Relaxed structures: TiTaAl4

In TiTaAl4, every Ta atom was replaced by Nb, Mo or W. Each began in the structure of TiTaAl4, and the atoms and the lattice relaxed within its symmetry.

TiMoAl4 (Amm2), relaxed in PBE (VASP):
{"group": "Amm2", "cell": {"a": 3.727, "b": 3.853, "c": 13.085}, "sites": [["Al", "2a", 0, 0, 0.4236], ["Al", "2a", 0, 0, 0.7506], ["Al", "2b", 0.5, 0, 0.2512], ["Al", "2b", 0.5, 0, 0.5761], ["Mo", "2b", 0.5, 0, 0.9121], ["Ti", "2a", 0, 0, 0.0864]]}

TiWAl4 (Amm2), relaxed in PBE (VASP):
{"group": "Amm2", "cell": {"a": 3.728, "b": 3.875, "c": 13.013}, "sites": [["Al", "2a", 0, 0, 0.4237], ["Al", "2a", 0, 0, 0.7508], ["Al", "2b", 0.5, 0, 0.2516], ["Al", "2b", 0.5, 0, 0.5756], ["Ti", "2a", 0, 0, 0.0852], ["W", "2b", 0.5, 0, 0.9131]]}
